Relaxed structures: AgBiS2

One point defect at a time was put into AgBiS2: Ag vacancy; Bi vacancy; Ag interstitial. The perfect cell has 28 atoms. Its lattice was held, and the atoms relaxed.

A neutral Ag vacancy in AgBiS2 (R-3m), 28-atom cell, relaxed in PBEsol (VASP):
{"group": "R-3", "cell": {"a": 10.555, "c": 18.483}, "sites": [["Ag", "18f", 0.0486, 0.2379, 0.6657], ["Bi", "3b", 0, 0, 0.5], ["Bi", "18f", 0.0449, 0.2373, 0.1631], ["S", "6c", 0, 0, 0.2498], ["S", "18f", 0.0563, 0.2387, 0.411], ["S", "18f", 0.0576, 0.2592, 0.9219]]}

A neutral Bi vacancy in AgBiS2 (R-3m), 28-atom cell, relaxed in PBEsol (VASP):
{"group": "R-3", "cell": {"a": 10.555, "c": 18.483}, "sites": [["Ag", "3a", 0, 0, 0], ["Ag", "18f", 0.0483, 0.2348, 0.6632], ["Bi", "18f", 0.0521, 0.2431, 0.1694], ["S", "6c", 0, 0, 0.2596], ["S", "18f", 0.0342, 0.2519, 0.403], ["S", "18f", 0.0446, 0.2257, 0.9174]]}

A neutral Ag interstitial in AgBiS2 (R-3m), 28-atom cell, relaxed in PBEsol (VASP):
{"group": "R3", "cell": {"a": 10.555, "c": 18.483}, "sites": [["Ag", "3a", 0, 0, 0.141], ["Ag", "3a", 0, 0, 0.7784], ["Ag", "9b", 0.0545, 0.4542, 0.4744], ["Ag", "9b", 0.1403, 0.7093, 0.1352], ["Bi", "3a", 0, 0, 0.6226], ["Bi", "9b", 0.0372, 0.2331, 0.3043], ["Bi", "9b", 0.1385, 0.7218, 0.6406], ["S", "3a", 0, 0, 0.3919], ["S", "3a", 0, 0, 0.9059], ["S", "9b", 0.0472, 0.2407, 0.5465], ["S", "9b", 0.0565, 0.238, 0.059], ["S", "9b", 0.1324, 0.7039, 0.8825], ["S", "9b", 0.1508, 0.7321, 0.3919]]}
